Relaxed structures: TiZrCN

The amount of B in TiZrCN was varied, by putting it in place of one N atom (next to 6 Ti) in cells of 32 and 16 atoms. In each cell the atoms and the lattice relaxed.

B substituting for N (next to 6 Ti) in TiZrCN (R3m), 12.5% B, relaxed in r2SCAN (VASP):
{"group": "R3m", "cell": {"a": 6.382, "c": 31.017}, "sites": [["B", "3a", 0, 0, 0.9991], ["C", "3a", 0, 0, 0.5015], ["C", "3a", 0, 0, 0.7441], ["C", "9b", 0, 0.5, 0.5016], ["C", "9b", 0.1676, 0.3353, 0.0773], ["N", "3a", 0, 0, 0.2549], ["N", "9b", 0.0001, 0.5001, 0.9982], ["N", "9b", 0.003, 0.5015, 0.2555], ["Ti", "3a", 0, 0, 0.3733], ["Ti", "3a", 0, 0, 0.6277], ["Ti", "9b", 0.0062, 0.5031, 0.3729], ["Ti", "9b", 0.1672, 0.3343, 0.9617], ["Zr", "3a", 0, 0, 0.1218], ["Zr", "3a", 0, 0, 0.8774], ["Zr", "9b", 0.0006, 0.5003, 0.1224], ["Zr", "9b", 0.1668, 0.3335, 0.2105]]}

B substituting for N (next to 6 Ti) in TiZrCN (R3m), 12.5% B, relaxed in PBEsol (VASP):
{"group": "R3m", "cell": {"a": 6.332, "c": 30.736}, "sites": [["B", "3a", 0, 0, 0.0006], ["C", "3a", 0, 0, 0.256], ["C", "3a", 0, 0, 0.4987], ["C", "9b", 0.0015, 0.5008, 0.2562], ["C", "9b", 0.1667, 0.3334, 0.8319], ["N", "3a", 0, 0, 0.7447], ["N", "9b", 0.0001, 0.5, 0.0015], ["N", "9b", 0.168, 0.3359, 0.0777], ["Ti", "3a", 0, 0, 0.3721], ["Ti", "3a", 0, 0, 0.6272], ["Ti", "9b", 0.0029, 0.5014, 0.3717], ["Ti", "9b", 0.1706, 0.3412, 0.9608], ["Zr", "3a", 0, 0, 0.1222], ["Zr", "3a", 0, 0, 0.8784], ["Zr", "9b", 0.0004, 0.5002, 0.1226], ["Zr", "9b", 0.1671, 0.3342, 0.211]]}

B substituting for N (next to 6 Ti) in TiZrCN (R3m), 25% B, relaxed in r2SCAN (VASP):
16
Lattice="-3.2006 0 0 1.6003 -2.7718 0 -1.6003 -0.9239 20.8022" pbc="T T T"
Zr -1.6 -0.924 1.316
C 0 -1.848 2.688
Ti -1.6 -2.772 3.887
B -1.6 -0.924 5.222
Ti 0 -1.848 6.494
N -1.6 -2.772 7.752
Zr -1.6 -0.924 9.087
C -3.201 -1.848 10.425
Zr -1.6 -2.772 11.848
C -1.6 -0.924 13.228
Ti -3.201 -1.848 14.408
N -1.6 -2.772 15.655
Ti -1.6 -0.924 16.767
N -3.201 -1.848 17.985
Zr -1.6 -2.772 19.375
C -1.6 -0.924 20.682

B substituting for N (next to 6 Ti) in TiZrCN (R3m), 25% B, relaxed in PBEsol (VASP):
16
Lattice="-3.1729 0 0 1.5864 -2.7478 0 -1.5864 -0.9159 20.6337" pbc="T T T"
Zr -1.586 -0.916 1.296
C 0 -1.832 2.678
Ti -1.586 -2.748 3.85
B -1.586 -0.916 5.174
Ti 0 -1.832 6.459
N -1.586 -2.748 7.674
Zr -1.586 -0.916 9.012
C -3.173 -1.832 10.345
Zr -1.586 -2.748 11.759
C -1.586 -0.916 13.126
Ti -3.173 -1.832 14.305
N -1.586 -2.748 15.521
Ti -1.586 -0.916 16.629
N -3.173 -1.832 17.834
Zr -1.586 -2.748 19.203
C -1.586 -0.916 20.52
